Crystal record: Hf2MnNi2 (Immm)

This crystal was built from Sc2MnNi2 (Immm) by replacing Sc by Hf.

VASP relaxed the cell in r2SCAN, with PBE PAW potentials (Mn_pv, Ni, Hf_pv), a 500 eV cutoff, Gaussian smearing of 0.1 eV. A copy was also relaxed with PBEsol (VASP) and the machine-learned potential MACE-MPA-0.

Computing times, on virtual CPUs of a shared Intel Xeon server
Method | k-points | One run
r2SCAN (VASP) | 12×12×12 | not given
PBEsol (VASP) | 12×12×12 | not given
SCAN (VASP) | 12×12×12 | not given
MACE-MPA-0 | n/a | under 1 s on 1 CPU
PBEsol+DMFT (w2dynamics) | 10×10×10 | 14 min on 8 CPUs
One run is the wall time to compute the 5-atom cell from scratch, at fixed geometry with those k-points, plus any analysis of its bands, orbitals and charges, which differs between methods. DMFT's k-points and times are for primitive cells, which can have fewer atoms, and one run covers its bands and all the iterations of its loop.

r2SCAN tends to overstate a metal's moments. The formation energy's elemental references include antiferromagnetic fcc Mn. Optical values are for the mean permittivity over polarisations, from direct transitions, broadened by 0.1 eV or more, and lack excitons, local fields and phonons. They have a k-mesh of their own (20×20×20), which can leave them a few per cent off. Free electrons have Gaussian fillings of 0.2 eV here, and an assumed damping of 0.1 eV. In tests on known metals, the reflectance of orange or red light was typically 5 points off, but up to 30 in coloured ones such as copper and gold. Bulk Hf2MnNi2 was computed with parallel spins. At its relaxed geometry under PBEsol, one antiparallel start ends within 15 meV per magnetic atom, so the true order is left open. That test may not hold for r2SCAN, which finds much larger moments.

data_Hf2MnNi2
_symmetry_space_group_name_H-M 'Immm'
_symmetry_Int_Tables_number 71
_cell_length_a 4.032
_cell_length_b 5.131
_cell_length_c 7.574
_cell_angle_alpha 90
_cell_angle_beta 90
_cell_angle_gamma 90
loop_
_atom_site_label
_atom_site_fract_x
_atom_site_fract_y
_atom_site_fract_z
Hf1 0 0 0.2972
Mn1 0.5 0 0
Ni1 0 0.2701 0

At 0 K, MACE-MPA-0 finds no imaginary vibration in a supercell of 40 atoms.

Property | Method and value
Formation energy (eV/atom) | r2SCAN gives −0.366, PBEsol gives −0.315, MACE-MPA-0 gives −0.354
Spin moment per atom (μB) | r2SCAN gives 0.68, PBEsol gives 0.46
Volume per atom (Å³) | r2SCAN gives 15.67, PBEsol gives 14.94, MACE-MPA-0 gives 15.65
Reflectance at 589 nm (%) | r2SCAN gives 55.2, PBEsol gives 60.0
Refractive index at 589 nm | r2SCAN gives 3.24, PBEsol gives 3.28

It has no band gap in r2SCAN. Dynamical mean-field theory (PBEsol+DMFT in w2dynamics; U = 6 eV and J = 0.76 eV on Mn d; U = 8.5 eV and J = 0.93 eV on Ni d) describes the paramagnet at 600 K. Such results depend on U and J. The paramagnet is a bad metal, in which d electrons of Mn scatter too strongly to form quasiparticles, so it has no mass enhancement. It has unscreened d moments of up to 3.0 μB.